Relaxed structures: NbWS4

Biaxial strain was applied to a sheet of NbWS4 in its plane. Positive strain is tensile. Only the atoms relaxed in the strained cells.

A sheet of NbWS4, +1.2% biaxial strain in its plane, relaxed in PBE (GPAW):
6
Lattice="5.7525 0 0 0 3.3116 0 0 0 16.1536" pbc="T T F"
S 0.99 1.656 6.521
S 3.801 0 6.552
Nb 0.028 0 8.076
W 2.853 1.656 8.076
S 3.801 0 9.6
S 0.99 1.656 9.631

A sheet of NbWS4, +2.4% biaxial strain in its plane, relaxed in PBE (GPAW):
6
Lattice="5.8207 0 0 0 3.3509 0 0 0 16.1536" pbc="T T F"
S 1.004 1.675 6.535
S 3.843 0 6.564
Nb 0.029 0 8.076
W 2.888 1.675 8.076
S 3.843 0 9.587
S 1.004 1.675 9.617

A sheet of NbWS4, +3.6% biaxial strain in its plane, relaxed in PBE (GPAW):
6
Lattice="5.889 0 0 0 3.3901 0 0 0 16.1536" pbc="T T F"
S 1.019 1.695 6.548
S 3.885 0 6.576
Nb 0.03 0 8.076
W 2.922 1.695 8.076
S 3.885 0 9.575
S 1.019 1.695 9.604
